Relaxed structures: W2MoReS8

Shear strain was applied to W2MoReS8 between [1-100] and [0001]. The strain is the decrease of the right angle between them, in hundredths of a radian. Only the atoms relaxed in the strained cells.

W2MoReS8 (P3m1), unstable to distortion according to a learned potential, relaxed in r2SCAN+D3(BJ):
{"group": "P3m1", "cell": {"a": 3.177, "c": 24.559}, "sites": [["Mo", "1a", 0, 0, 0.3729], ["Re", "1c", "2/3", "1/3", 0.1256], ["S", "1a", 0, 0, 0.064], ["S", "1a", 0, 0, 0.1874], ["S", "1a", 0, 0, 0.5611], ["S", "1a", 0, 0, 0.688], ["S", "1c", "2/3", "1/3", 0.3097], ["S", "1c", "2/3", "1/3", 0.4361], ["S", "1c", "2/3", "1/3", 0.8134], ["S", "1c", "2/3", "1/3", 0.9403], ["W", "1a", 0, 0, 0.8769], ["W", "1c", "2/3", "1/3", 0.6246]]}

W2MoReS8 (P3m1), +1.5% shear strain between [1-100] and [0001], relaxed in r2SCAN+D3(BJ):
{"group": "Cm", "cell": {"a": 5.504, "b": 3.177, "c": 24.56, "beta": 90.86}, "sites": [["Mo", "2a", 0.3354, 0, 0.3729], ["Re", "2a", 0.1659, 0.5, 0.1256], ["S", "2a", 0.1621, 0.5, 0.8134], ["S", "2a", 0.1647, 0.5, 0.3096], ["S", "2a", 0.1702, 0.5, 0.9403], ["S", "2a", 0.1727, 0.5, 0.4361], ["S", "2a", 0.3285, 0, 0.5612], ["S", "2a", 0.3286, 0, 0.064], ["S", "2a", 0.3364, 0, 0.1874], ["S", "2a", 0.3366, 0, 0.688], ["W", "2a", 0.1659, 0.5, 0.6246], ["W", "2a", 0.3329, 0, 0.8768]]}

W2MoReS8 (P3m1), +1.5% shear strain between [1-100] and [0001], relaxed in rVV10:
{"group": "Cm", "cell": {"a": 5.581, "b": 3.222, "c": 24.728, "beta": 90.86}, "sites": [["Mo", "2a", 0.3355, 0, 0.3731], ["Re", "2a", 0.1658, 0.5, 0.1256], ["S", "2a", 0.1621, 0.5, 0.8126], ["S", "2a", 0.1649, 0.5, 0.3094], ["S", "2a", 0.1702, 0.5, 0.9406], ["S", "2a", 0.1729, 0.5, 0.4368], ["S", "2a", 0.3285, 0, 0.5607], ["S", "2a", 0.3285, 0, 0.063], ["S", "2a", 0.3364, 0, 0.1883], ["S", "2a", 0.3366, 0, 0.6886], ["W", "2a", 0.1659, 0.5, 0.6247], ["W", "2a", 0.3328, 0, 0.8766]]}

W2MoReS8 (P3m1), +3% shear strain between [1-100] and [0001], relaxed in r2SCAN+D3(BJ):
{"group": "Cm", "cell": {"a": 5.504, "b": 3.177, "c": 24.562, "beta": 91.72}, "sites": [["Mo", "2a", 0.3391, 0, 0.3728], ["Re", "2a", 0.1642, 0.5, 0.1257], ["S", "2a", 0.1589, 0.5, 0.8134], ["S", "2a", 0.1644, 0.5, 0.3096], ["S", "2a", 0.1751, 0.5, 0.9403], ["S", "2a", 0.1805, 0.5, 0.436], ["S", "2a", 0.3216, 0, 0.5612], ["S", "2a", 0.323, 0, 0.064], ["S", "2a", 0.3378, 0, 0.6881], ["S", "2a", 0.3387, 0, 0.1874], ["W", "2a", 0.163, 0.5, 0.6246], ["W", "2a", 0.3337, 0, 0.8768]]}

W2MoReS8 (P3m1), +3% shear strain between [1-100] and [0001], relaxed in rVV10:
{"group": "Cm", "cell": {"a": 5.581, "b": 3.222, "c": 24.73, "beta": 91.72}, "sites": [["Mo", "2a", 0.3393, 0, 0.3731], ["Re", "2a", 0.164, 0.5, 0.1256], ["S", "2a", 0.159, 0.5, 0.8126], ["S", "2a", 0.1646, 0.5, 0.3093], ["S", "2a", 0.1753, 0.5, 0.9406], ["S", "2a", 0.1807, 0.5, 0.4368], ["S", "2a", 0.3215, 0, 0.5607], ["S", "2a", 0.3227, 0, 0.0631], ["S", "2a", 0.3378, 0, 0.6887], ["S", "2a", 0.3385, 0, 0.1883], ["W", "2a", 0.163, 0.5, 0.6247], ["W", "2a", 0.3338, 0, 0.8766]]}

W2MoReS8 (P3m1), +4.5% shear strain between [1-100] and [0001], relaxed in r2SCAN+D3(BJ):
{"group": "Cm", "cell": {"a": 5.505, "b": 3.177, "c": 24.565, "beta": 92.58}, "sites": [["Mo", "2a", 0.3455, 0, 0.3726], ["Re", "2a", 0.1611, 0.5, 0.1258], ["S", "2a", 0.1573, 0.5, 0.8133], ["S", "2a", 0.1667, 0.5, 0.3094], ["S", "2a", 0.1818, 0.5, 0.9402], ["S", "2a", 0.1911, 0.5, 0.4358], ["S", "2a", 0.3115, 0, 0.5614], ["S", "2a", 0.316, 0, 0.0642], ["S", "2a", 0.336, 0, 0.6882], ["S", "2a", 0.3395, 0, 0.1876], ["W", "2a", 0.1572, 0.5, 0.6248], ["W", "2a", 0.3362, 0, 0.8768]]}

W2MoReS8 (P3m1), +4.5% shear strain between [1-100] and [0001], relaxed in rVV10:
{"group": "Cm", "cell": {"a": 5.582, "b": 3.222, "c": 24.734, "beta": 92.58}, "sites": [["Mo", "2a", 0.3455, 0, 0.3729], ["Re", "2a", 0.1605, 0.5, 0.1257], ["S", "2a", 0.1576, 0.5, 0.8125], ["S", "2a", 0.1667, 0.5, 0.3091], ["S", "2a", 0.1822, 0.5, 0.9406], ["S", "2a", 0.1911, 0.5, 0.4366], ["S", "2a", 0.3117, 0, 0.5608], ["S", "2a", 0.3152, 0, 0.0632], ["S", "2a", 0.3363, 0, 0.6888], ["S", "2a", 0.3391, 0, 0.1884], ["W", "2a", 0.1574, 0.5, 0.6248], ["W", "2a", 0.3366, 0, 0.8765]]}
